Crystal record: Au4AlGa3Te8 (P1)

Au4AlGa3Te8 was derived from AgGaTe2 (P21/c) by replacing 25% of the Ga by Al in an ordered pattern, then replacing Ag by Au.

Method
The geometry is from PBEsol (VASP, 500 eV cutoff). Single-point runs followed with the hybrid HSE06 (VASP).

Computing times, on virtual CPUs of a shared Intel Xeon server
Method | k-points | One run
PBEsol (VASP) | 3×3×4 | 3 min on 6 CPUs
r2SCAN (VASP) | 3×3×4 | 7.2 min on 8 CPUs
mTASK (VASP) | 3×3×4 | 26 min on 4 CPUs
M06-2X (VASP) | 2×2×2 | 6.4 min on 16 CPUs
HSE06 (VASP) | 2×2×2 | 5.4 min on 16 CPUs
One run is the wall time to compute the 16-atom cell from scratch, at fixed geometry with those k-points, plus any analysis of its bands, orbitals and charges, which differs between methods.

An atom moved by 1.3 Å as the cell relaxed, so its bonds may not be those that it was built with. Spin-orbit coupling is left out of the properties listed below, though the crystal holds Te.

Structure
Triclinic, P1 (No. 1), with a = 7.442 Å, b = 8.074 Å, c = 8.610 Å, α = 90.0°, β = 89.9°, γ = 65.9°
Al (0.365, 0.662, 0.133)
Ga (0.638, 0.337, 0.867), (0.138, 0.338, 0.634), (0.864, 0.663, 0.367)
Au (0.309, 0.727, 0.544), (0.688, 0.270, 0.448), (0.184, 0.276, 0.054), (0.810, 0.726, 0.951)
Te (0.980, 0.843, 0.161), (0.023, 0.158, 0.839), (0.523, 0.156, 0.664), (0.479, 0.845, 0.336), (0.995, 0.695, 0.650), (0.005, 0.306, 0.352), (0.505, 0.305, 0.151), (0.495, 0.694, 0.848)

Properties
Method | Band gap (eV) | Formation energy (eV/atom) | Volume per atom (Å³) | Harmonic-mean electron mass (m_e)
PBEsol | 0.77 | −0.158 | 29.51 | 0.392
HSE06 | 1.43 | n/a | n/a | n/a

In PBEsol the gap is indirect; the valence edge is mainly Te p and Au d; the conduction edge is mainly Ga s and Te p. M06-2X typically makes a semiconductor's gap 2.3 eV too wide. The hybrid M06-2X in the program VASP disagrees on the band gap, giving 3.79 eV. The machine-learned potential PET-OMAD-S+D3(BJ) has no result, as it relaxes the crystal to another structure.